YZnGa (Imm2)

YZnGa was modelled from YZnGa (P63/mmc) by relaxing it anew from a structure of space group Imm2.

Method
Structure relaxed by PBEsol in the program GPAW. Relaxed separately: the machine-learned potential PET-OMAD-S and r2SCAN (VASP).

Computing times, on virtual CPUs of a shared AMD EPYC server
Method | k-points | One run
PBEsol (GPAW) | 10×10×10 | 5.5 min on 6 CPUs
r2SCAN (VASP) | 10×10×10 | not given
PET-OMAD-S | n/a | under 1 s on 1 CPU
One run is the wall time to compute the 6-atom cell from scratch, at fixed geometry with those k-points, plus any analysis of its bands, orbitals and charges, which differs between methods.

The density of states is a broadened average over interpolated bands, and can be 20% or more from the value at the Fermi level itself.

Structure
{"space_group": "Imm2 (No. 44)", "abc_angstrom": [4.356, 7.085, 7.511], "angles": [90, 90, 90], "sites": [["Zn", "4d", 0, 0.2067, 0.6501], ["Ga", "4d", 0, 0.2768, 0.32], ["Y", "2a", 0, 0, 0.0062], ["Y", "2b", 0.5, 0, 0.4577]]}

Properties
Property | Method and value
Formation energy (eV/atom) | PBEsol gives −0.603, PET-OMAD-S gives −0.621, r2SCAN gives −0.652
Volume per atom (Å³) | PBEsol gives 19.32, PET-OMAD-S gives 19.21, r2SCAN gives 20.03
Bulk modulus (GPa) | PET-OMAD-S gives 75
Density of states at E_F (states/eV per atom) | PBEsol gives 0.63, r2SCAN gives 0.53

It has no band gap in PBEsol. BEEF-vdW in the program VASP has no result, as its relaxation didn't settle in 14 steps.

Stability
At 0 K, PET-OMAD-S finds no imaginary vibration in a supercell of 48 atoms. In PBEsol another structure, of space group P63/mmc, lies 6 meV/atom lower.